Sc2Pd2AgAu (Amm2)

This crystal was derived from ScPdAg (I4mm) by replacing 50% of the Ag by Au in an ordered pattern.

How was it computed?
We optimised the atoms and lattice with plane-wave r2SCAN in our DFT code, keeping the symmetry. For comparison we relaxed it with the hybrid HSE06 (our DFT code) and PBEsol (our DFT code).

Computing times, on virtual CPUs of a shared AMD EPYC server
Method | k-points | One run
r2SCAN (our DFT code) | 8×9×9 | 2.4 min on 1 CPU
r2SCAN (VASP) | 8×9×9 | not given
PBEsol (our DFT code) | 8×9×9 | 98 s on 1 CPU
MS-PBEl (VASP) | 8×9×9 | not given
r2SCAN+SOC (our DFT code) | 8×9×9 | 2.8 min on 2 CPUs
HSE06 (our DFT code) | 7×7×7 | 86 s on 6 CPUs
HSE12s (our DFT code) | 7×7×7 | 2.1 min on 6 CPUs
RPA@r2SCAN (VASP) | n/a | not given
One run is the wall time to compute the 6-atom cell from scratch, at fixed geometry with those k-points, plus any analysis of its bands, orbitals and charges, which differs between methods. The RPA's time for a cell covers about twenty starts of its program, on the primitive cell and several k-meshes, which count as one run.

HSE06 tends to make a metal's bands too wide and its moments too large, so a GGA is often nearer to measurement. The density of states is a broadened average over interpolated bands, and can be 20% or more from the value at the Fermi level itself.

Where are the atoms?
data_Sc2Pd2AgAu
_symmetry_space_group_name_H-M 'Amm2'
_symmetry_Int_Tables_number 38
_cell_length_a 4.88
_cell_length_b 4.88
_cell_length_c 8.863
_cell_angle_alpha 90
_cell_angle_beta 90
_cell_angle_gamma 90
loop_
_atom_site_label
_atom_site_fract_x
_atom_site_fract_y
_atom_site_fract_z
Sc1 0 0 0.0008
Sc2 0.5 0 0.4937
Pd1 0 0 0.6543
Pd2 0.5 0 0.1462
Ag1 0.5 0 0.8197
Au1 0 0 0.3299

What does the calculation predict?
Property | Method and value
Formation energy (eV/atom) | r2SCAN gives −0.753, HSE06 gives −0.826, PBEsol gives −0.725
Volume per atom (Å³) | r2SCAN gives 17.59, HSE06 gives 17.73, PBEsol gives 17.12
Density of states at E_F (states/eV per atom) | r2SCAN gives 0.56, HSE06 gives 0.48, PBEsol gives 0.60
Highest phonon at Γ (cm⁻¹) | r2SCAN gives 241, PBEsol gives 244

It has no band gap in r2SCAN. It has none in HSE06 or HSE12s either.

What is known of its stability?
At 0 K, r2SCAN finds no imaginary vibration at the zone centre, though PBEsol finds a vibration that is very soft or unstable. The RPA's numerical error is about 5 meV per atom in a crystal with a clear gap and 15 in one without, or at times three times that, so it doesn't resolve smaller differences. In RPA@r2SCAN (VASP), at the r2SCAN geometry, this crystal's formation energy from the elements is −0.727 eV/atom.